Relaxed structures: CsSn2Br5

A uniaxial stress strained CsSn2Br5 along [110]. Positive strain is tensile. The atoms and the rest of the lattice relaxed, so that the only stress is the imposed one.

CsSn2Br5 (I4/mcm), relaxed in r2SCAN (VASP):
{"group": "I4/mcm", "cell": {"a": 8.566, "c": 15.638}, "sites": [["Br", "4c", 0, 0, 0], ["Br", "16l", 0.1595, 0.3405, 0.1273], ["Cs", "4a", 0, 0, 0.25], ["Sn", "8h", 0.1866, 0.3134, 0.5]]}

CsSn2Br5 (I4/mcm), -3% uniaxial strain along [110], relaxed in r2SCAN (VASP):
{"group": "Fmmm", "cell": {"a": 11.75, "b": 12.131, "c": 15.854}, "sites": [["Br", "8e", 0.25, 0.25, 0], ["Br", "16m", 0, 0.1599, 0.1263], ["Br", "16n", 0.1612, 0, 0.3739], ["Cs", "8f", 0.25, 0.25, 0.25], ["Sn", "8g", 0.1801, 0, 0], ["Sn", "8h", 0, 0.1842, 0.5]]}

CsSn2Br5 (I4/mcm), -3% uniaxial strain along [110], relaxed in PBEsol (VASP):
{"group": "Fmmm", "cell": {"a": 11.343, "b": 11.727, "c": 15.76}, "sites": [["Br", "8e", 0.25, 0.25, 0], ["Br", "16m", 0, 0.1576, 0.125], ["Br", "16n", 0.1584, 0, 0.3756], ["Cs", "8f", 0.25, 0.25, 0.25], ["Sn", "8g", 0.1656, 0, 0], ["Sn", "8h", 0, 0.1691, 0.5]]}

CsSn2Br5 (I4/mcm), -1.5% uniaxial strain along [110], relaxed in r2SCAN (VASP):
{"group": "Fmmm", "cell": {"a": 11.932, "b": 12.128, "c": 15.74}, "sites": [["Br", "8e", 0.25, 0.25, 0], ["Br", "16m", 0, 0.1597, 0.1268], ["Br", "16n", 0.1603, 0, 0.3733], ["Cs", "8f", 0.25, 0.25, 0.25], ["Sn", "8g", 0.1835, 0, 0], ["Sn", "8h", 0, 0.1856, 0.5]]}

CsSn2Br5 (I4/mcm), -1.5% uniaxial strain along [110], relaxed in PBEsol (VASP):
{"group": "Fmmm", "cell": {"a": 11.519, "b": 11.711, "c": 15.619}, "sites": [["Br", "8e", 0.25, 0.25, 0], ["Br", "16m", 0, 0.1569, 0.1253], ["Br", "16n", 0.1573, 0, 0.375], ["Cs", "8f", 0.25, 0.25, 0.25], ["Sn", "8g", 0.1683, 0, 0], ["Sn", "8h", 0, 0.1701, 0.5]]}

CsSn2Br5 (I4/mcm), +1.5% uniaxial strain along [110], relaxed in r2SCAN (VASP):
{"group": "Fmmm", "cell": {"a": 12.101, "b": 12.296, "c": 15.549}, "sites": [["Br", "8e", 0.25, 0.25, 0], ["Br", "16m", 0, 0.1588, 0.3723], ["Br", "16n", 0.1596, 0, 0.1277], ["Cs", "8f", 0.25, 0.25, 0.25], ["Sn", "8g", 0.1874, 0, 0.5], ["Sn", "8h", 0, 0.1897, 0]]}

CsSn2Br5 (I4/mcm), +1.5% uniaxial strain along [110], relaxed in PBEsol (VASP):
{"group": "Fmmm", "cell": {"a": 11.678, "b": 11.87, "c": 15.397}, "sites": [["Br", "8e", 0.25, 0.25, 0], ["Br", "16m", 0, 0.1558, 0.3741], ["Br", "16n", 0.1562, 0, 0.1257], ["Cs", "8f", 0.25, 0.25, 0.25], ["Sn", "8g", 0.172, 0, 0.5], ["Sn", "8h", 0, 0.1739, 0]]}

CsSn2Br5 (I4/mcm), +3% uniaxial strain along [110], relaxed in r2SCAN (VASP):
{"group": "Fmmm", "cell": {"a": 12.087, "b": 12.477, "c": 15.47}, "sites": [["Br", "8e", 0.25, 0.25, 0], ["Br", "16m", 0, 0.1582, 0.3719], ["Br", "16n", 0.1598, 0, 0.1281], ["Cs", "8f", 0.25, 0.25, 0.25], ["Sn", "8g", 0.188, 0, 0.5], ["Sn", "8h", 0, 0.1926, 0]]}

CsSn2Br5 (I4/mcm), +3% uniaxial strain along [110], relaxed in PBEsol (VASP):
{"group": "Fmmm", "cell": {"a": 11.661, "b": 12.045, "c": 15.313}, "sites": [["Br", "8e", 0.25, 0.25, 0], ["Br", "16m", 0, 0.1555, 0.3738], ["Br", "16n", 0.1562, 0, 0.1258], ["Cs", "8f", 0.25, 0.25, 0.25], ["Sn", "8g", 0.1727, 0, 0.5], ["Sn", "8h", 0, 0.1765, 0]]}

CsSn2Br5 (I4/mcm), +3% uniaxial strain along [110], other dimensions held, relaxed in r2SCAN (VASP):
{"group": "Fmmm", "cell": {"a": 12.114, "b": 12.477, "c": 15.64}, "sites": [["Br", "8e", 0.25, 0.25, 0], ["Br", "16m", 0, 0.1589, 0.3729], ["Br", "16n", 0.1602, 0, 0.127], ["Cs", "8f", 0.25, 0.25, 0.25], ["Sn", "8g", 0.1884, 0, 0.5], ["Sn", "8h", 0, 0.1926, 0]]}

CsSn2Br5 (I4/mcm), +3% uniaxial strain along [110], other dimensions held, relaxed in PBEsol (VASP):
{"group": "Fmmm", "cell": {"a": 11.694, "b": 12.045, "c": 15.491}, "sites": [["Br", "8e", 0.25, 0.25, 0], ["Br", "16m", 0, 0.1561, 0.3749], ["Br", "16n", 0.1567, 0, 0.1247], ["Cs", "8f", 0.25, 0.25, 0.25], ["Sn", "8g", 0.1735, 0, 0.5], ["Sn", "8h", 0, 0.177, 0]]}
